Relaxed structures: Ir5Al6

Films of Ir5Al6 with (001) faces were cut to different thicknesses. Each has the bulk's composition, and bare surfaces. The in-plane lattice was held at the bulk's, and all atoms relaxed.

Ir5Al6 (Immm), relaxed in r2SCAN+rVV10:
{"group": "Immm", "cell": {"a": 4.223, "b": 5.836, "c": 12.652}, "sites": [["Al", "4h", 0, 0.2309, 0.5], ["Al", "8l", 0, 0.26, 0.162], ["Ir", "2a", 0, 0, 0], ["Ir", "4i", 0, 0, 0.3291], ["Ir", "4j", 0, 0.5, 0.3379]]}

The (001) surface of Ir5Al6 (Immm), 6.3 Å film, relaxed in r2SCAN:
11
Lattice="5.8457 0 0 0 4.2325 0 0 0 17.3443" pbc="T T F"
Al 1.464 2.116 6.484
Al 4.381 2.116 6.484
Ir 0 0 6.626
Ir 2.923 0 6.686
Al 1.385 0 8.672
Al 4.461 0 8.672
Ir 2.923 2.116 8.672
Ir 0 0 10.718
Ir 2.923 0 10.658
Al 1.464 2.116 10.861
Al 4.381 2.116 10.861

The (001) surface of Ir5Al6 (Immm), 6.3 Å film, relaxed in PBEsol:
11
Lattice="5.8368 0 0 0 4.2275 0 0 0 17.3443" pbc="T T F"
Al 1.459 2.114 6.483
Al 4.378 2.114 6.483
Ir 0 0 6.624
Ir 2.918 0 6.691
Al 1.38 0 8.672
Al 4.457 0 8.672
Ir 2.918 2.114 8.672
Ir 0 0 10.721
Ir 2.918 0 10.653
Al 1.459 2.114 10.862
Al 4.378 2.114 10.862

The (001) surface of Ir5Al6 (Immm), 6.3 Å film, relaxed in r2SCAN+rVV10:
11
Lattice="5.8357 0 0 0 4.2227 0 0 0 17.3443" pbc="T T F"
Al 1.462 2.111 6.482
Al 4.374 2.111 6.482
Ir 0 0 6.628
Ir 2.918 0 6.689
Al 1.381 0 8.672
Al 4.455 0 8.672
Ir 2.918 2.111 8.672
Ir 0 0 10.716
Ir 2.918 0 10.655
Al 1.462 2.111 10.862
Al 4.374 2.111 10.862

The (001) surface of Ir5Al6 (Immm), 12.7 Å film, relaxed in r2SCAN:
22
Lattice="5.8457 0 0 0 4.2325 0 0 0 23.674" pbc="T T F"
Al 1.473 2.116 6.444
Al 4.373 2.116 6.444
Ir 0 0 6.602
Ir 2.923 0 6.699
Al 1.369 0 8.662
Al 4.477 0 8.662
Ir 2.923 2.116 8.707
Ir 2.923 0 10.74
Al 1.413 2.116 10.734
Al 4.432 2.116 10.734
Ir 0 0 10.802
Al 1.51 0 12.94
Al 4.336 0 12.94
Ir 0 2.116 12.934
Ir 2.923 2.116 12.872
Ir 0 0 14.967
Al 1.554 2.116 15.012
Al 4.292 2.116 15.012
Ir 0 2.116 16.975
Ir 2.923 2.116 17.072
Al 1.45 0 17.23
Al 4.396 0 17.23

The (001) surface of Ir5Al6 (Immm), 12.7 Å film, relaxed in PBEsol:
22
Lattice="5.8368 0 0 0 4.2275 0 0 0 23.674" pbc="T T F"
Al 1.466 2.114 6.448
Al 4.371 2.114 6.448
Ir 0 0 6.609
Ir 2.918 0 6.71
Al 1.365 0 8.671
Al 4.472 0 8.671
Ir 2.918 2.114 8.709
Ir 2.918 0 10.744
Al 1.408 2.114 10.725
Al 4.429 2.114 10.725
Ir 0 0 10.817
Al 1.511 0 12.949
Al 4.326 0 12.949
Ir 0 2.114 12.93
Ir 2.918 2.114 12.857
Ir 0 0 14.965
Al 1.554 2.114 15.003
Al 4.283 2.114 15.003
Ir 0 2.114 16.964
Ir 2.918 2.114 17.065
Al 1.453 0 17.226
Al 4.384 0 17.226

The (001) surface of Ir5Al6 (Immm), 12.7 Å film, relaxed in r2SCAN+rVV10:
22
Lattice="5.8357 0 0 0 4.2227 0 0 0 23.674" pbc="T T F"
Al 1.47 2.111 6.447
Al 4.366 2.111 6.447
Ir 0 0 6.613
Ir 2.918 0 6.71
Al 1.365 0 8.671
Al 4.471 0 8.671
Ir 2.918 2.111 8.712
Ir 2.918 0 10.744
Al 1.41 2.111 10.733
Al 4.426 2.111 10.733
Ir 0 0 10.808
Al 1.508 0 12.941
Al 4.328 0 12.941
Ir 0 2.111 12.93
Ir 2.918 2.111 12.866
Ir 0 0 14.962
Al 1.553 2.111 15.004
Al 4.283 2.111 15.004
Ir 0 2.111 16.964
Ir 2.918 2.111 17.061
Al 1.448 0 17.227
Al 4.388 0 17.227

The (001) surface of Ir5Al6 (Immm), 19.0 Å film, relaxed in r2SCAN:
33
Lattice="5.8457 0 0 0 4.2325 0 0 0 30.0037" pbc="T T F"
Al 1.473 2.116 6.43
Al 4.372 2.116 6.43
Ir 0 0 6.597
Ir 2.923 0 6.691
Al 1.368 0 8.658
Al 4.478 0 8.658
Ir 2.923 2.116 8.694
Ir 2.923 0 10.727
Al 1.413 2.116 10.721
Al 4.433 2.116 10.721
Ir 0 0 10.806
Ir 2.923 2.116 12.847
Al 1.515 0 12.938
Al 4.33 0 12.938
Ir 0 2.116 12.939
Ir 0 0 15.002
Al 1.569 2.116 15.002
Al 4.277 2.116 15.002
Al 1.515 0 17.066
Al 4.33 0 17.066
Ir 0 2.116 17.065
Ir 2.923 2.116 17.157
Ir 0 0 19.198
Ir 2.923 0 19.277
Al 1.413 2.116 19.282
Al 4.433 2.116 19.282
Al 1.368 0 21.346
Al 4.478 0 21.346
Ir 2.923 2.116 21.31
Ir 2.923 0 23.312
Ir 0 0 23.407
Al 1.473 2.116 23.573
Al 4.372 2.116 23.573

The (001) surface of Ir5Al6 (Immm), 19.0 Å film, relaxed in PBEsol:
33
Lattice="5.8368 0 0 0 4.2275 0 0 0 30.0037" pbc="T T F"
Al 1.466 2.114 6.441
Al 4.371 2.114 6.441
Ir 0 0 6.61
Ir 2.918 0 6.709
Al 1.363 0 8.673
Al 4.474 0 8.673
Ir 2.918 2.114 8.701
Ir 2.918 0 10.737
Al 1.407 2.114 10.719
Al 4.43 2.114 10.719
Ir 0 0 10.828
Ir 2.918 2.114 12.838
Ir 0 2.114 12.942
Al 1.518 0 12.954
Al 4.319 0 12.954
Ir 0 0 15.002
Al 1.569 2.114 15.002
Al 4.268 2.114 15.002
Al 1.518 0 17.05
Al 4.319 0 17.05
Ir 0 2.114 17.062
Ir 2.918 2.114 17.165
Ir 0 0 19.176
Ir 2.918 0 19.267
Al 1.407 2.114 19.285
Al 4.43 2.114 19.285
Al 1.363 0 21.33
Al 4.474 0 21.33
Ir 2.918 2.114 21.302
Ir 2.918 0 23.295
Ir 0 0 23.393
Al 1.466 2.114 23.563
Al 4.371 2.114 23.563

The (001) surface of Ir5Al6 (Immm), 19.0 Å film, relaxed in r2SCAN+rVV10:
33
Lattice="5.8357 0 0 0 4.2227 0 0 0 30.0037" pbc="T T F"
Al 1.47 2.111 6.443
Al 4.366 2.111 6.443
Ir 0 0 6.616
Ir 2.918 0 6.711
Al 1.364 0 8.675
Al 4.472 0 8.675
Ir 2.918 2.111 8.707
Ir 2.918 0 10.739
Al 1.409 2.111 10.728
Al 4.427 2.111 10.728
Ir 0 0 10.821
Ir 2.918 2.111 12.848
Al 1.515 0 12.948
Al 4.321 0 12.948
Ir 0 2.111 12.943
Ir 0 0 15.002
Al 1.568 2.111 15.002
Al 4.268 2.111 15.002
Al 1.515 0 17.056
Al 4.321 0 17.056
Ir 0 2.111 17.06
Ir 2.918 2.111 17.156
Ir 0 0 19.183
Ir 2.918 0 19.265
Al 1.409 2.111 19.276
Al 4.427 2.111 19.276
Al 1.364 0 21.329
Al 4.472 0 21.329
Ir 2.918 2.111 21.297
Ir 2.918 0 23.293
Ir 0 0 23.388
Al 1.47 2.111 23.561
Al 4.366 2.111 23.561
